CaZnSnSe4 (Aem2)

CaZnSnSe4 was built from MgZnSnSe4 (I-4; itself made from ZnIn2Se4 by substitution) by rearranging the Mg and Zn atoms into a pattern of space group Aem2, then replacing Mg by Ca.

The geometry is from PBEsol (VASP, 450 eV cutoff) under symmetry constraints. Single-point runs followed with rSCAN (VASP). Values from the machine-learned potential PET-MAD-S 1.6 follow a separate relaxation.

Computing times, on virtual CPUs of a shared server
Method | k-points | One run
PBEsol (VASP) | 4×4×4 | 3.4 min on 2 CPUs
rSCAN (VASP) | 4×4×4 | 12 min on 4 CPUs
PET-MAD-S 1.6 | n/a | under 1 s on 1 CPU
One run is the wall time to compute the 14-atom cell from scratch, at fixed geometry with those k-points, plus any analysis of its bands, orbitals and charges, which differs between methods.

The cell's proportions changed by 51% as it relaxed. In PBEsol, the valence edge lies off the points of symmetry and was only roughly located, which at times puts the hole mass 10% or more off.

data_CaZnSnSe4
_symmetry_space_group_name_H-M 'Aem2'
_symmetry_Int_Tables_number 39
_cell_length_a 10.003
_cell_length_b 8.389
_cell_length_c 9.063
_cell_angle_alpha 90
_cell_angle_beta 90
_cell_angle_gamma 90
loop_
_atom_site_label
_atom_site_fract_x
_atom_site_fract_y
_atom_site_fract_z
Ca1 0 0 0.0631
Zn1 0.5 0 0.0041
Se1 0.021 0.25 0.8257
Se2 0.4954 0.25 0.3634
Se3 0.2807 0.0166 0.1211
Sn1 0.7279 0.25 0.2515

Property | Method and value
Band gap (eV) | PBEsol gives 1.12, rSCAN gives 1.49
Formation energy (eV/atom) | PBEsol gives −0.803, PET-MAD-S 1.6 gives −0.994
Volume per atom (Å³) | PBEsol gives 27.16, PET-MAD-S 1.6 gives 28.33
Bulk modulus (GPa) | PET-MAD-S 1.6 gives 28
Harmonic-mean electron mass (m_e) | PBEsol gives 0.230
Harmonic-mean hole mass (m_e) | PBEsol gives 1.84

In PBEsol the gap is nearly direct in this ordered cell; the valence edge is mainly Se p; the conduction edge is mainly Se p and Sn s.

At 0 K, PET-MAD-S 1.6 finds no imaginary vibration in a supercell of 56 atoms.